Relaxed structures: GaF3

One point defect at a time was put into GaF3: F vacancy; H interstitial. The perfect cell has 32 atoms. Its lattice was held, and the atoms relaxed.

A neutral F vacancy in GaF3 (R-3c), 32-atom cell, spin-polarized, relaxed in r2SCAN:
{"group": "C2", "cell": {"a": 10.43, "b": 9.872, "c": 7.181, "beta": 94.34}, "sites": [["F", "2a", 0, 0.4448, 0], ["F", "2a", 0, 0.941, 0], ["F", "2b", 0, 0.0603, 0.5], ["F", "4c", 0.0933, 0.6569, 0.1966], ["F", "4c", 0.0941, 0.845, 0.6901], ["F", "4c", 0.0946, 0.1562, 0.1908], ["F", "4c", 0.0948, 0.3418, 0.6878], ["F", "4c", 0.1555, 0.9061, 0.3094], ["F", "4c", 0.1556, 0.5943, 0.8046], ["F", "4c", 0.1558, 0.0943, 0.8099], ["F", "4c", 0.1575, 0.4055, 0.3133], ["F", "4c", 0.2476, 0.6891, 0.5], ["F", "4c", 0.2492, 0.8089, 0], ["Ga", "4c", 0.0001, 0.0006, 0.25], ["Ga", "4c", 0.0002, 0.499, 0.2561], ["Ga", "4c", 0.2495, 0.7498, 0.2504], ["Ga", "4c", 0.2498, 0.7503, 0.7498]]}

A neutral F vacancy in GaF3 (R-3c), 32-atom cell, spin-polarized, relaxed in PBEsol:
{"group": "C2", "cell": {"a": 10.471, "b": 9.976, "c": 7.231, "beta": 93.84}, "sites": [["F", "2a", 0, 0.4411, 0], ["F", "2a", 0, 0.9431, 0], ["F", "2b", 0, 0.0594, 0.5], ["F", "4c", 0.0935, 0.6557, 0.1978], ["F", "4c", 0.0946, 0.846, 0.692], ["F", "4c", 0.0952, 0.1561, 0.1927], ["F", "4c", 0.0961, 0.3436, 0.6853], ["F", "4c", 0.1546, 0.9057, 0.3079], ["F", "4c", 0.1546, 0.5949, 0.8036], ["F", "4c", 0.1551, 0.0956, 0.8083], ["F", "4c", 0.1567, 0.405, 0.3139], ["F", "4c", 0.2456, 0.6897, 0.5001], ["F", "4c", 0.2497, 0.8078, 0.0003], ["Ga", "4c", 0.0001, 0.0011, 0.25], ["Ga", "4c", 0.0002, 0.4975, 0.2515], ["Ga", "4c", 0.2492, 0.75, 0.251], ["Ga", "4c", 0.2494, 0.7505, 0.7496]]}

A neutral H interstitial in GaF3 (R-3c), 32-atom cell, relaxed in r2SCAN:
{"group": "P-1", "cell": {"a": 7.181, "b": 7.181, "c": 7.181, "alpha": 86.85, "beta": 86.85, "gamma": 86.85}, "sites": [["F", "2i", 0.0004, 0.9388, 0.81], ["F", "2i", 0.0012, 0.441, 0.3254], ["F", "2i", 0.1678, 0.5781, 0.0026], ["F", "2i", 0.1862, 0.2542, 0.8099], ["F", "2i", 0.1904, 0.0686, 0.5002], ["F", "2i", 0.1937, 0.7499, 0.3195], ["F", "2i", 0.3086, 0.2545, 0.1871], ["F", "2i", 0.3105, 0.9398, 0.0008], ["F", "2i", 0.3121, 0.7502, 0.6883], ["F", "2i", 0.3516, 0.4468, 0.5006], ["F", "2i", 0.4971, 0.4411, 0.8217], ["F", "2i", 0.4999, 0.0617, 0.6888], ["Ga", "2i", 0.2421, 0.5057, 0.7636], ["Ga", "2i", 0.2471, 0.5053, 0.2407], ["Ga", "2i", 0.2498, 0.0019, 0.251], ["Ga", "2i", 0.2499, 0.0019, 0.7504], ["H", "1h", 0.5, 0.5, 0.5]]}

A neutral H interstitial in GaF3 (R-3c), 32-atom cell, relaxed in PBEsol:
{"group": "P-1", "cell": {"a": 7.231, "b": 7.231, "c": 7.231, "alpha": 87.22, "beta": 87.22, "gamma": 87.22}, "sites": [["F", "2i", 0.0582, 0.9988, 0.691], ["F", "2i", 0.0597, 0.6906, 0.4999], ["F", "2i", 0.0598, 0.1916, 0.9996], ["F", "2i", 0.0669, 0.5006, 0.192], ["F", "2i", 0.2502, 0.6815, 0.8047], ["F", "2i", 0.2503, 0.3097, 0.6896], ["F", "2i", 0.2544, 0.8086, 0.1879], ["F", "2i", 0.2551, 0.1895, 0.3065], ["F", "2i", 0.423, 0.9975, 0.8306], ["F", "2i", 0.4424, 0.8201, 0.4975], ["F", "2i", 0.4435, 0.3239, 0.0009], ["F", "2i", 0.4491, 0.5005, 0.3506], ["Ga", "2i", 0.0017, 0.7508, 0.2499], ["Ga", "2i", 0.002, 0.2514, 0.2497], ["Ga", "2i", 0.4944, 0.7594, 0.7532], ["Ga", "2i", 0.4946, 0.2361, 0.7571], ["H", "1h", 0.5, 0.5, 0.5]]}
